Relaxed structures from a DFT study of interstitial Al in GeAsSe (Pnna)

They can include metastable forms and reference structures, such as a clean host or a free molecule. Learned potentials proposed many of the starting structures, and made any amorphous part.

A periodic cell (AlAs16Ge16Se16, charge +3), relaxed in r2SCAN+rVV10:
49
Lattice="10.1717 0 0 0 10.1885 0 0 0 11.9088" pbc="T T T"
Al 3.784 0.006 0.199
Se 7.222 1.6 1.343
Se 0.451 8.558 1.32
Se 5.35 8.712 1.319
Se 2.266 1.487 1.371
As 2.955 5.908 1.543
As 8.086 5.903 1.495
As 4.715 4.2 1.578
As 9.808 4.178 1.557
Ge 6.388 0.059 2.909
Ge 9.163 7.576 2.945
Ge 1.241 10.094 2.92
Ge 8.653 2.567 2.997
Ge 3.708 2.578 3.117
Ge 6.412 5.089 3.133
Ge 3.941 7.577 3.059
Ge 1.27 5.076 3.166
As 9.722 0.872 4.422
As 8.042 9.223 4.402
As 4.699 0.847 4.528
As 2.92 9.265 4.516
Se 2.116 3.423 4.632
Se 5.559 6.766 4.574
Se 7.275 3.536 4.68
Se 0.37 6.659 4.662
Se 7.963 6.666 7.248
Se 4.676 3.484 7.307
Se 9.796 3.52 7.269
Se 2.933 6.732 7.301
As 2.044 0.929 7.394
As 5.596 9.313 7.4
As 7.304 0.92 7.498
As 0.326 9.326 7.48
Ge 8.879 5.103 8.75
Ge 3.811 0.019 8.811
Ge 3.795 5.107 8.803
Ge 1.355 7.591 8.835
Ge 1.023 2.572 8.947
Ge 6.245 2.638 8.86
Ge 6.586 7.641 8.926
Ge 8.892 0.012 9.151
As 2.093 4.271 10.39
As 7.219 4.258 10.408
As 0.35 5.992 10.381
As 5.479 5.979 10.368
Se 3.113 8.556 10.431
Se 4.477 1.667 10.452
Se 9.829 1.585 10.631
Se 7.949 8.621 10.614

A periodic cell (AlAs16Ge16Se16, charge +1), relaxed in r2SCAN+rVV10:
49
Lattice="10.1717 0 0 0 10.1885 0 0 0 11.9088" pbc="T T T"
Al 3.887 0.055 0.699
Se 7.334 1.472 1.321
Se 0.262 8.633 1.271
Se 1.861 1.836 1.385
Se 5.761 8.291 1.404
As 4.726 4.182 1.533
As 2.949 5.88 1.486
As 9.791 4.147 1.608
As 8.008 5.944 1.606
Ge 1.157 0.009 2.789
Ge 6.45 10.1 2.845
Ge 8.659 2.511 3.025
Ge 3.567 2.58 2.981
Ge 4.044 7.511 2.955
Ge 9.132 7.604 3.001
Ge 1.288 5.057 3.163
Ge 6.346 5.064 3.194
As 4.644 0.806 4.296
As 2.903 9.251 4.265
As 9.744 0.853 4.482
As 8.049 9.236 4.493
Se 0.458 6.714 4.629
Se 7.185 3.42 4.665
Se 2.259 3.552 4.706
Se 5.359 6.592 4.701
Se 4.731 3.531 7.234
Se 9.822 3.54 7.202
Se 7.971 6.69 7.197
Se 2.951 6.76 7.278
As 2.156 0.931 7.472
As 7.237 0.902 7.47
As 0.417 9.349 7.476
As 5.481 9.331 7.483
Ge 3.816 5.111 8.736
Ge 8.9 5.121 8.688
Ge 1.031 2.593 8.895
Ge 6.194 2.622 8.873
Ge 6.586 7.642 8.887
Ge 1.462 7.653 8.903
Ge 3.806 0.043 9.066
Ge 8.899 0.022 9.069
As 2.115 4.269 10.332
As 7.253 4.279 10.342
As 0.362 5.984 10.32
As 5.488 5.981 10.323
Se 9.764 1.649 10.546
Se 8.001 8.604 10.544
Se 4.704 1.658 10.567
Se 2.878 8.699 10.635

A periodic cell (AlAs16Ge16Se16, charge -1), relaxed in r2SCAN+rVV10:
49
Lattice="10.1717 0 0 0 10.1885 0 0 0 11.9088" pbc="T T T"
Al 1.425 3.474 0.326
Se 7.239 1.514 1.336
As 2.696 5.44 1.309
Se 2.465 1.453 1.421
Se 5.371 8.553 1.362
Se 0.418 8.66 1.403
As 4.741 4.166 1.603
As 7.976 6.056 1.569
As 9.617 4.262 1.801
Ge 6.292 10.12 2.834
Ge 1.272 0.029 2.985
Ge 8.517 2.508 3.048
Ge 3.754 7.603 2.983
Ge 9.138 7.688 3.012
Ge 3.742 2.573 3.147
Ge 6.265 5.275 3.204
Ge 1.252 5.077 3.252
As 7.995 9.317 4.444
As 4.778 0.898 4.548
As 9.702 0.94 4.506
Se 7.16 3.606 4.638
As 2.976 9.405 4.556
Se 2.161 3.449 4.703
Se 0.363 6.714 4.691
Se 5.398 6.85 4.707
Se 2.935 6.754 7.117
Se 4.833 3.474 7.196
Se 7.937 6.611 7.234
Se 9.714 3.401 7.255
As 0.379 9.287 7.385
As 2.166 0.849 7.466
As 7.239 0.781 7.47
As 5.489 9.26 7.537
Ge 4.027 5.221 8.54
Ge 8.885 5.061 8.723
Ge 1.506 7.673 8.803
Ge 1.084 2.533 8.855
Ge 6.19 2.502 8.911
Ge 6.669 7.665 8.971
Ge 3.821 -0.001 9.1
Ge 9.012 0.15 9.131
As 2.24 4.341 9.962
As 0.436 5.977 10.222
As 5.517 5.973 10.314
As 7.243 4.225 10.368
Se 2.883 8.568 10.541
Se 8.173 8.565 10.535
Se 4.714 1.613 10.586
Se 10.136 2.058 10.899

A periodic cell (AlAs16Ge16Se16, charge -3), relaxed in r2SCAN+rVV10:
49
Lattice="10.1717 0 0 0 10.1885 0 0 0 11.9088" pbc="T T T"
Al 3.159 0.694 0.816
Se 1.546 2.525 0.761
As 9.592 4.308 1.416
Se 0.364 8.385 1.355
Se 7.158 1.518 1.452
Se 5.34 8.671 1.533
As 4.774 4.196 1.625
As 3.03 5.894 1.575
As 7.847 6.077 1.653
Ge 1.518 10.098 2.59
Ge 3.764 2.228 2.737
Ge 8.757 2.518 2.905
Ge 1.254 4.926 2.977
Ge 9.141 7.553 3.054
Ge 6.382 10.141 3.092
Ge 3.96 7.563 3.168
Ge 6.357 5.054 3.258
As 10.015 0.853 4.246
Se 2.206 3.248 4.34
As 8.227 9.307 4.478
Se 0.413 6.466 4.614
As 2.867 9.214 4.589
As 4.708 0.813 4.674
Se 7.438 3.483 4.664
Se 5.438 6.617 4.769
Se 4.792 3.573 7.089
Se 8.066 6.656 7.224
Se 2.968 6.824 7.189
Se 9.964 3.45 7.263
As 7.2 0.822 7.371
As 2.189 0.875 7.547
As 0.437 9.276 7.475
As 5.437 9.254 7.511
Ge 3.793 5.106 8.618
Ge 8.962 5.042 8.702
Ge 6.115 2.542 8.787
Ge 6.62 7.597 8.892
Ge 8.878 0.032 8.985
Ge 1.104 2.512 9.036
Ge 1.564 7.651 8.974
Ge 3.819 0.003 9.184
As 7.253 4.178 10.232
As 5.511 5.911 10.248
As 0.404 5.926 10.309
As 2.22 4.241 10.428
Se 8.035 8.599 10.512
Se 9.775 1.52 10.604
Se 4.733 1.604 10.667
Se 2.757 8.905 10.854

A periodic cell (AlAs16Ge16Se16, charge -2, atomic moments summing to 0.5 μB), relaxed in r2SCAN+rVV10:
49
Lattice="10.1717 0 0 0 10.1885 0 0 0 11.9088" pbc="T T T"
Se 1.591 2.447 0.705
Al 3.178 0.629 0.899
Se 7.155 1.519 1.42
As 9.616 4.283 1.417
Se 0.395 8.342 1.37
Se 5.189 8.773 1.462
As 4.779 4.194 1.618
As 3.023 5.878 1.571
As 7.889 6.044 1.652
Ge 1.501 10.06 2.623
Ge 3.801 2.227 2.742
Ge 8.742 2.504 2.893
Ge 1.267 4.904 2.996
Ge 6.366 10.142 3.048
Ge 9.168 7.52 3.069
Ge 6.368 5.042 3.248
Ge 3.924 7.56 3.162
As 9.993 0.834 4.234
Se 2.21 3.198 4.331
As 8.201 9.289 4.443
Se 0.418 6.423 4.638
As 2.872 9.216 4.61
As 4.727 0.817 4.671
Se 7.438 3.47 4.659
Se 5.47 6.662 4.721
Se 4.753 3.56 7.155
Se 8.061 6.662 7.249
Se 9.955 3.48 7.28
Se 2.997 6.886 7.263
As 7.193 0.842 7.375
As 2.174 0.91 7.518
As 0.418 9.325 7.466
As 5.462 9.252 7.484
Ge 3.795 5.129 8.675
Ge 8.965 5.065 8.733
Ge 6.156 2.571 8.801
Ge 6.615 7.611 8.911
Ge 1.493 7.675 8.948
Ge 8.86 0.053 8.999
Ge 1.096 2.528 9.039
Ge 3.829 0.003 9.109
As 7.25 4.209 10.285
As 5.509 5.937 10.293
As 0.417 5.958 10.349
As 2.212 4.247 10.447
Se 8.03 8.616 10.525
Se 9.768 1.535 10.607
Se 4.739 1.611 10.585
Se 2.82 8.808 10.744

A periodic cell (AlAs16Ge16Se16, atomic moments summing to 0.6 μB), relaxed in r2SCAN+rVV10:
49
Lattice="10.1717 0 0 0 10.1885 0 0 0 11.9088" pbc="T T T"
Al 1.413 3.397 0.331
Se 7.22 1.505 1.335
As 2.701 5.406 1.313
Se 5.399 8.511 1.335
Se 2.454 1.386 1.373
Se 0.409 8.606 1.397
As 4.743 4.132 1.597
As 7.959 6.039 1.569
As 9.62 4.229 1.778
Ge 6.303 10.081 2.819
Ge 3.758 7.57 2.928
Ge 8.512 2.487 3.041
Ge 9.141 7.643 3.019
Ge 1.255 10.18 2.964
Ge 3.729 2.527 3.117
Ge 1.249 5.037 3.245
Ge 6.259 5.237 3.207
As 8 9.285 4.431
As 4.765 0.849 4.518
As 9.701 0.913 4.489
As 2.967 9.354 4.518
Se 7.178 3.593 4.649
Se 2.147 3.385 4.678
Se 0.355 6.66 4.701
Se 5.349 6.806 4.685
Se 2.976 6.796 7.135
Se 4.826 3.503 7.229
Se 9.714 3.477 7.189
Se 7.952 6.703 7.26
As 2.212 0.89 7.449
As 0.41 9.361 7.463
As 7.289 0.896 7.556
As 5.546 9.346 7.563
Ge 4.016 5.249 8.578
Ge 8.891 5.105 8.702
Ge 1.078 2.592 8.768
Ge 1.549 7.697 8.832
Ge 6.179 2.578 8.97
Ge 6.673 7.715 9.002
Ge 3.84 0.044 9.123
Ge 9.005 0.09 9.177
As 2.195 4.346 9.99
As 0.426 6.018 10.225
As 7.252 4.296 10.376
As 5.511 6.031 10.351
Se 4.718 1.655 10.62
Se 2.912 8.605 10.564
Se 8.155 8.608 10.627
Se 10.036 1.936 10.725

A periodic cell (AlAs16Ge16Se16, charge +2, atomic moments summing to 0.6 μB), relaxed in r2SCAN+rVV10:
49
Lattice="10.1717 0 0 0 10.1885 0 0 0 11.9088" pbc="T T T"
Al 3.857 0.034 0.216
Se 0.452 8.569 1.344
Se 2.284 1.473 1.385
Se 7.167 1.593 1.381
Se 5.374 8.712 1.362
As 9.776 4.204 1.482
As 2.968 5.91 1.543
As 8.062 5.944 1.464
As 4.711 4.183 1.571
Ge 6.39 0.04 2.976
Ge 8.672 2.571 2.972
Ge 9.143 7.595 2.953
Ge 1.249 10.095 2.952
Ge 3.701 2.574 3.132
Ge 1.238 5.072 3.111
Ge 6.411 5.098 3.107
Ge 3.943 7.578 3.07
As 9.735 0.889 4.447
As 2.916 9.248 4.546
As 8.073 9.242 4.461
As 4.678 0.848 4.572
Se 2.079 3.439 4.606
Se 0.347 6.626 4.645
Se 5.547 6.739 4.584
Se 7.302 3.571 4.657
Se 4.722 3.534 7.263
Se 9.787 3.516 7.272
Se 2.894 6.717 7.288
Se 7.964 6.663 7.269
As 2.043 0.901 7.381
As 0.293 9.313 7.377
As 5.573 9.315 7.416
As 7.314 0.898 7.469
Ge 3.793 0.019 8.848
Ge 6.257 2.636 8.826
Ge 3.788 5.112 8.78
Ge 8.895 5.101 8.774
Ge 1.029 2.548 8.928
Ge 1.346 7.645 8.867
Ge 6.577 7.645 8.939
Ge 8.911 10.17 9.104
As 2.107 4.229 10.373
As 7.207 4.259 10.397
As 0.37 5.943 10.387
As 5.469 5.972 10.363
Se 4.5 1.695 10.451
Se 3.136 8.595 10.519
Se 9.828 1.558 10.603
Se 7.969 8.619 10.611

A periodic cell (AlAs16Ge16Se16, charge +2, atomic moments summing to 0.6 μB), relaxed in r2SCAN+rVV10:
49
Lattice="10.1717 0 0 0 10.1885 0 0 0 11.9088" pbc="T T T"
Al 1.66 7.184 0.171
Se 2.153 1.598 1.332
Se 7.181 1.643 1.277
Se 5.407 8.575 1.304
Se 0.166 8.736 1.29
As 4.634 4.228 1.546
As 8.038 5.902 1.512
As 9.809 4.202 1.597
As 2.91 5.932 1.94
Ge 6.289 0.04 2.763
Ge 1.294 0.035 2.863
Ge 3.55 2.55 3.011
Ge 8.63 2.529 2.954
Ge 9.002 7.577 3.025
Ge 6.346 5.09 3.141
Ge 4.109 7.721 3.098
Ge 1.123 5.012 3.377
As 4.694 0.922 4.449
As 9.716 0.868 4.4
As 7.937 9.321 4.369
As 2.938 9.351 4.485
Se 7.266 3.52 4.633
Se 5.541 6.703 4.677
Se 0.308 6.774 4.699
Se 2.176 3.444 4.757
Se 2.952 6.668 7.142
Se 4.819 3.523 7.215
Se 9.845 3.62 7.263
Se 7.96 6.76 7.264
As 2.164 0.996 7.447
As 7.294 0.926 7.535
As 0.419 9.393 7.452
As 5.527 9.393 7.468
Ge 3.871 5.106 8.668
Ge 8.78 5.125 8.729
Ge 1.557 7.666 8.753
Ge 1.046 2.597 8.924
Ge 6.167 2.589 8.947
Ge 6.568 7.719 8.947
Ge 3.844 0.148 9.028
Ge 8.945 0.026 9.13
As 0.508 5.977 10.199
As 2.23 4.237 10.311
As 5.463 6.006 10.319
As 7.203 4.28 10.393
Se 3.03 8.436 10.514
Se 4.691 1.695 10.586
Se 9.822 1.659 10.604
Se 8.024 8.621 10.608

A periodic cell (AlAs16Ge16Se16, charge +1), relaxed in r2SCAN+rVV10:
49
Lattice="10.1717 0 0 0 10.1885 0 0 0 11.9088" pbc="T T T"
Al 0.876 6.544 0.528
Se 5.433 8.61 1.226
Se 0.023 8.73 1.283
Se 2.043 1.533 1.424
As 9.903 4.487 1.421
Se 7.009 1.748 1.463
As 4.865 3.841 1.588
As 3.038 5.78 1.603
As 7.937 5.908 1.575
Ge 6.243 10.172 2.831
Ge 4.078 7.578 2.861
Ge 1.192 10.115 2.944
Ge 8.814 2.516 3.022
Ge 3.52 2.405 3.067
Ge 8.942 7.555 3.065
Ge 6.404 4.893 3.209
Ge 1.287 5.052 3.212
As 2.892 9.094 4.402
As 4.575 0.726 4.491
Se 5.423 6.575 4.55
As 7.85 9.212 4.453
As 9.648 0.703 4.553
Se 0.394 6.747 4.615
Se 2.223 3.506 4.74
Se 7.395 3.465 4.773
Se 3.056 6.645 7.135
Se 4.888 3.499 7.227
Se 9.844 3.527 7.277
Se 7.989 6.644 7.26
As 0.44 9.345 7.348
As 2.196 0.912 7.425
As 7.295 0.891 7.54
As 5.55 9.322 7.479
Ge 3.913 5.069 8.67
Ge 1.642 7.707 8.702
Ge 8.831 5.05 8.755
Ge 1.086 2.517 8.908
Ge 6.606 7.647 8.929
Ge 3.857 0.042 9.041
Ge 6.188 2.545 8.984
Ge 8.992 10.158 9.072
As 0.596 5.972 10.041
As 2.254 4.181 10.278
As 5.473 5.991 10.344
As 7.223 4.257 10.446
Se 2.96 8.581 10.488
Se 4.652 1.648 10.58
Se 9.859 1.574 10.585
Se 8.081 8.562 10.559

A periodic cell (AlAs16Ge16Se16, charge +1), relaxed in r2SCAN+rVV10:
49
Lattice="10.1717 0 0 0 10.1885 0 0 0 11.9088" pbc="T T T"
Se 5.522 8.617 1.236
Se 7.457 1.618 1.316
Se 2.07 1.704 1.334
Se 0.429 8.601 1.321
As 4.79 4.279 1.495
As 3.012 5.963 1.474
As 9.826 4.261 1.578
As 8.105 5.999 1.559
Ge 6.459 0.01 2.728
Ge 1.261 0.004 2.844
Ge 3.742 2.605 2.934
Ge 4.09 7.667 2.885
Ge 8.748 2.597 3.032
Ge 9.174 7.662 3
Ge 1.346 5.157 3.119
Ge 6.404 5.155 3.145
As 4.779 0.894 4.332
As 3.011 9.339 4.343
As 8.045 9.331 4.403
As 9.8 0.909 4.463
Se 2.265 3.51 4.553
Se 7.25 3.543 4.637
Se 0.436 6.712 4.649
Se 5.461 6.749 4.606
As 1.904 0.691 6.887
Se 9.579 3.477 7.174
Se 2.996 6.594 7.189
Se 7.811 6.635 7.277
As 0.243 9.075 7.294
Se 4.74 3.219 7.539
As 5.569 9.399 7.483
As 7.299 0.986 7.737
Ge 1.131 2.527 8.469
Ge 3.614 0.292 8.609
Ge 8.802 5.067 8.741
Ge 1.488 7.562 8.749
Ge 3.855 5.05 8.759
Ge 6.518 7.683 8.99
Ge 9.024 10.02 9.071
Ge 6.11 2.436 9.365
As 2.076 4.139 10.158
As 0.411 5.923 10.235
Se 0.184 1.337 10.429
As 5.427 5.98 10.409
Se 3.006 8.558 10.364
As 7.226 4.314 10.5
Se 8.102 8.498 10.604
Al 2.744 0.779 10.908
Se 5.009 1.501 11.279

A periodic cell (AlAs16Ge16Se16, charge -1), relaxed in r2SCAN+rVV10:
49
Lattice="10.1717 0 0 0 10.1885 0 0 0 11.9088" pbc="T T T"
Al 6.105 6.753 0.305
Se 0.397 8.644 1.242
As 4.941 4.728 1.329
Se 7.106 1.493 1.376
Se 2.29 1.625 1.38
Se 4.979 8.738 1.377
As 9.799 4.039 1.583
As 2.848 5.927 1.623
As 8.145 5.853 1.726
Ge 1.259 0.062 2.778
Ge 9.265 7.633 2.934
Ge 6.25 10.107 2.938
Ge 8.547 2.461 2.999
Ge 3.824 2.589 3.077
Ge 3.792 7.575 3.148
Ge 1.298 4.849 3.223
Ge 6.355 5.131 3.251
As 9.711 0.84 4.407
As 8.034 9.186 4.383
As 2.734 9.27 4.505
As 4.571 0.694 4.584
Se 0.406 6.573 4.6
Se 2.083 3.255 4.741
Se 7.179 3.448 4.691
Se 5.452 6.783 4.68
Se 4.731 3.481 7.136
Se 2.72 6.601 7.1
As 7.42 1.087 7.29
Se 9.822 3.58 7.269
Se 8.155 6.856 7.278
As 5.649 9.482 7.305
As 0.434 9.443 7.42
As 2.162 0.987 7.457
Ge 3.635 5.012 8.547
Ge 8.953 5.193 8.745
Ge 6.222 2.599 8.781
Ge 1.497 7.727 8.813
Ge 3.925 0.084 8.904
Ge 6.663 7.849 8.865
Ge 0.998 2.551 8.968
Ge 8.806 10.094 9.065
As 5.42 6.01 9.89
As 7.179 4.334 10.222
As 2.122 4.275 10.322
As 0.44 6.069 10.336
Se 3.109 8.586 10.363
Se 4.821 1.634 10.462
Se 9.743 1.578 10.55
Se 7.681 8.138 11.002

A periodic cell (AlAs16Ge16Se16, charge +1), relaxed in r2SCAN+rVV10:
49
Lattice="10.1717 0 0 0 10.1885 0 0 0 11.9088" pbc="T T T"
Al 5.941 6.577 0.511
Se 0.315 8.646 1.203
Se 5.081 8.758 1.266
Se 7.094 1.552 1.411
As 4.784 4.519 1.389
Se 1.868 1.796 1.456
As 9.956 3.826 1.57
As 8.101 5.805 1.569
As 2.819 5.941 1.552
Ge 1.119 0.01 2.82
Ge 9.129 7.603 2.83
Ge 6.241 10.137 2.938
Ge 3.708 2.544 3.008
Ge 3.827 7.581 3.044
Ge 8.577 2.419 3.05
Ge 1.295 4.917 3.19
Ge 6.347 5.082 3.181
As 7.947 9.113 4.383
As 2.729 9.235 4.434
As 4.527 0.723 4.549
As 9.627 0.747 4.483
Se 0.301 6.599 4.52
Se 5.454 6.772 4.59
Se 7.287 3.54 4.716
Se 2.298 3.507 4.76
Se 8.133 6.703 7.122
Se 9.963 3.552 7.208
Se 2.893 6.694 7.237
Se 4.754 3.585 7.253
As 5.524 9.402 7.325
As 7.277 0.971 7.396
As 2.197 0.944 7.514
As 0.455 9.372 7.459
Ge 3.74 5.104 8.734
Ge 8.993 5.123 8.652
Ge 6.72 7.766 8.691
Ge 6.166 2.57 8.883
Ge 1.515 7.699 8.907
Ge 3.898 0.024 9.043
Ge 8.93 0.092 9.017
Ge 1.093 2.596 8.962
As 5.674 6.023 10.023
As 7.332 4.231 10.255
As 0.383 6.042 10.324
As 2.131 4.306 10.423
Se 2.993 8.614 10.532
Se 8.039 8.639 10.475
Se 4.768 1.623 10.559
Se 9.73 1.695 10.556

A periodic cell (AlAs16Ge16Se16, charge -2, atomic moments summing to 0.6 μB), relaxed in r2SCAN+rVV10:
49
Lattice="10.1717 0 0 0 10.1885 0 0 0 11.9088" pbc="T T T"
Al 6.019 6.781 0.303
Se 4.821 8.708 1.209
As 4.961 4.71 1.335
Se 0.393 8.682 1.301
Se 2.341 1.665 1.386
Se 7.07 1.492 1.469
As 9.745 4.104 1.611
As 2.837 5.888 1.593
As 8.132 5.949 1.771
Ge 1.295 0.121 2.792
Ge 8.522 2.499 3.027
Ge 9.288 7.689 3.046
Ge 6.317 9.948 2.971
Ge 3.9 2.58 3.104
Ge 3.751 7.599 3.052
Ge 1.298 4.85 3.214
Ge 6.356 5.172 3.26
As 9.797 0.949 4.426
As 2.76 9.279 4.487
As 8.176 9.297 4.54
As 4.633 0.664 4.604
Se 0.453 6.552 4.641
Se 5.415 6.855 4.624
Se 2.144 3.281 4.733
Se 7.167 3.506 4.731
Se 4.692 3.465 7.135
Se 2.726 6.56 7.117
As 7.404 1.085 7.242
As 5.637 9.48 7.228
Se 9.844 3.583 7.261
Se 8.166 6.848 7.277
As 2.132 0.966 7.438
As 0.414 9.41 7.393
Ge 3.632 4.987 8.587
Ge 6.22 2.586 8.744
Ge 8.941 5.173 8.742
Ge 1.472 7.699 8.806
Ge 3.918 0.06 8.855
Ge 6.663 7.863 8.86
Ge 0.988 2.525 8.965
Ge 8.762 10.063 9.016
As 5.444 5.98 9.89
As 7.181 4.288 10.216
As 2.106 4.234 10.348
As 0.426 6.035 10.344
Se 3.097 8.574 10.331
Se 4.848 1.583 10.424
Se 9.692 1.553 10.513
Se 7.675 8.085 11.015

A periodic cell (AlAs16Ge16Se16, atomic moments summing to 0.6 μB), relaxed in r2SCAN+rVV10:
49
Lattice="10.1717 0 0 0 10.1885 0 0 0 11.9088" pbc="T T T"
Al 6.15 6.833 0.308
Se 0.399 8.687 1.23
As 4.963 4.766 1.312
Se 5.054 8.829 1.319
Se 7.154 1.562 1.382
Se 2.224 1.687 1.372
As 9.87 4.06 1.573
As 2.885 5.99 1.577
As 8.19 5.898 1.663
Ge 1.26 0.095 2.782
Ge 9.276 7.671 2.915
Ge 6.299 10.172 2.933
Ge 8.614 2.504 3.004
Ge 3.845 2.632 2.999
Ge 3.851 7.637 3.084
Ge 1.351 4.926 3.2
Ge 6.4 5.174 3.206
As 9.737 0.868 4.432
As 8.057 9.221 4.384
As 4.605 0.781 4.545
As 2.789 9.315 4.467
Se 0.427 6.625 4.583
Se 5.498 6.838 4.626
Se 2.203 3.371 4.716
Se 7.259 3.535 4.678
Se 2.746 6.583 7.149
Se 4.705 3.437 7.169
Se 8.125 6.73 7.183
Se 9.837 3.492 7.259
As 5.508 9.397 7.323
As 7.312 0.935 7.424
As 2.104 0.889 7.527
As 0.369 9.324 7.507
Ge 3.616 4.964 8.598
Ge 8.922 5.103 8.706
Ge 6.572 7.682 8.703
Ge 6.135 2.536 8.854
Ge 1.477 7.621 8.886
Ge 0.973 2.503 8.997
Ge 3.852 10.187 9.013
Ge 8.832 10.14 9.146
As 5.444 5.948 9.955
As 7.192 4.256 10.248
As 2.073 4.226 10.367
As 0.357 5.991 10.355
Se 4.733 1.593 10.533
Se 3.018 8.517 10.474
Se 9.678 1.599 10.627
Se 7.735 8.363 10.684

A periodic cell (AlAs32Ge32Se32, charge +3), relaxed in r2SCAN+rVV10:
97
Lattice="10.1717 10.1885 0 10.1717 -10.1885 0 10.1717 0 -11.9088" pbc="T T T"
Al 13.993 0.01 -11.712
Se 20.751 -1.608 -10.613
Se 25.821 -1.608 -10.612
Se 15.537 -1.476 -10.565
Se 17.438 1.585 -10.58
Se 22.547 1.604 -10.603
Se 27.631 1.59 -10.605
Se 20.756 8.598 -10.577
Se 12.462 1.483 -10.535
As 14.897 -5.972 -10.364
As 19.973 -5.969 -10.361
As 13.139 -4.241 -10.367
As 18.243 -4.232 -10.389
As 23.309 -4.222 -10.369
As 19.98 4.213 -10.359
As 18.231 5.959 -10.369
As 14.89 4.231 -10.342
Ge 21.652 -0.002 -9.13
Ge 26.711 -0.004 -9.127
Ge 11.429 -0.087 -8.977
Ge 16.583 0.079 -8.995
Ge 18.842 -7.624 -8.935
Ge 19.352 -2.568 -8.949
Ge 24.403 -2.54 -8.94
Ge 23.962 2.547 -8.938
Ge 18.87 2.568 -8.923
Ge 19.319 7.617 -8.921
Ge 16.572 -5.093 -8.781
Ge 21.636 -5.077 -8.768
Ge 14.114 -2.601 -8.822
Ge 13.898 2.607 -8.806
Ge 16.566 5.12 -8.746
Ge 21.638 5.081 -8.748
As 8.04 -0.878 -7.522
As 18.264 -0.898 -7.493
As 23.312 -0.867 -7.511
As 9.756 0.903 -7.476
As 19.98 0.882 -7.532
As 25.057 0.878 -7.516
As 13.13 -0.88 -7.375
As 14.896 0.886 -7.384
Se 17.462 -6.648 -7.254
Se 10.587 -3.488 -7.262
Se 20.738 -3.511 -7.254
Se 15.747 -3.402 -7.329
Se 12.292 3.439 -7.301
Se 17.449 3.508 -7.262
Se 22.574 3.517 -7.261
Se 15.637 6.698 -7.262
Se 8.014 -3.489 -4.663
Se 13.098 -3.538 -4.653
Se 14.862 3.541 -4.651
Se 19.938 3.493 -4.665
Se 14.88 -6.766 -4.584
Se 18.135 -3.515 -4.618
Se 9.813 3.521 -4.615
Se 13.09 6.772 -4.583
As 5.579 -0.873 -4.526
As 22.38 0.891 -4.533
As 10.594 -0.882 -4.402
As 15.647 -0.863 -4.38
As 20.633 -0.855 -4.426
As 7.325 0.873 -4.434
As 12.321 0.885 -4.388
As 17.373 0.904 -4.402
Ge 8.891 -5.089 -3.171
Ge 13.978 -5.1 -3.133
Ge 3.815 0.024 -3.092
Ge 6.31 2.613 -3.06
Ge 8.888 5.101 -3.13
Ge 13.984 5.109 -3.131
Ge 11.493 7.604 -3.066
Ge 11.194 -7.623 -3.009
Ge 11.696 -2.555 -2.99
Ge 6.599 -2.54 -3.008
Ge 16.74 -2.53 -2.955
Ge 11.224 2.551 -2.953
Ge 16.275 2.581 -2.982
Ge 8.951 -0.012 -2.782
Ge 13.985 0.017 -2.778
Ge 19.014 0.042 -2.774
As 12.277 -5.954 -1.554
As 10.553 -4.201 -1.574
As 17.401 4.235 -1.557
As 15.677 5.988 -1.562
As 15.632 -4.203 -1.536
Se 3.092 -1.609 -1.465
As 12.31 4.245 -1.532
As 7.222 4.255 -1.489
As 10.55 5.98 -1.506
Se 4.532 1.65 -1.445
Se 9.846 -8.602 -1.305
Se 13.091 -1.601 -1.315
Se 18.161 -1.58 -1.295
Se 7.942 -1.547 -1.31
Se 9.799 1.61 -1.291
Se 14.873 1.635 -1.305
